Tetragonal TaNbV2O10 from first principles

The starting structure is that of NbVO5 (P4/n), with 1/2 of the Nb replaced by Ta in one ordered arrangement.

Method
PBEsol: plane-wave DFT (VASP), gave the structure
PET-OMAD-S: machine-learned potential, relaxed for itself

Computing times, on virtual CPUs of a shared server
Method | k-points | One run
PBEsol (VASP) | 4×4×6 | 5.1 min on 1 CPU
PET-OMAD-S | n/a | under 1 s on 1 CPU
One run is the wall time to compute the 14-atom cell from scratch, at fixed geometry with those k-points, plus any analysis of its bands, orbitals and charges, which differs between methods.

The relaxed crystal lies within 0.1 Å of the higher symmetry P4mm. In a test of crystals so near a higher symmetry, about one in twenty had stopped over 1 meV per atom short of its minimum.

Structure
The crystal is tetragonal (P4). Its primitive cell in POSCAR format:
TaNbV2O10
1.0
6.7935 0 0
0 0 -6.7935
0 4.0022 0
O V Nb Ta
10 2 1 1
Direct
0.2904 0.9946 0.2639
0.4945 0.209 0.7375
0.5 0.5 0.2465
0.5055 0.791 0.7375
0.7096 0.0054 0.2639
0.791 0.4945 0.7375
0.9946 0.7096 0.2639
0 0 0.7566
0.0054 0.2904 0.2639
0.209 0.5055 0.7375
0.5 0 0.4999
0 0.5 0.4999
0 0 0.2033
0.5 0.5 0.7882

Ta has 6 O at 1.83 to 2.17 Å; Nb has 6 O at 1.79 to 2.21 Å; V has 4 O at 1.71 Å.

Properties
Band gap (eV): PBEsol gives 1.68
Formation energy (eV/atom): PBEsol gives −2.619
Volume per atom (Å³): PBEsol gives 13.19, PET-OMAD-S gives 13.25
Bulk modulus (GPa): PBEsol gives 63, PET-OMAD-S gives 86
Long-wavelength refractive index: PBEsol gives 2.37
Shear modulus (GPa): PBEsol gives 50, PET-OMAD-S gives 47
Debye temperature from elasticity (K): PBEsol gives 449, PET-OMAD-S gives 440
Highest TO phonon at Γ (cm⁻¹): PBEsol gives 986, PET-OMAD-S gives 976

In PBEsol the gap is indirect; the valence edge is mainly O p; the conduction edge is mainly V d.

Stability
At 0 K, PBEsol finds a vibration that is very soft or unstable.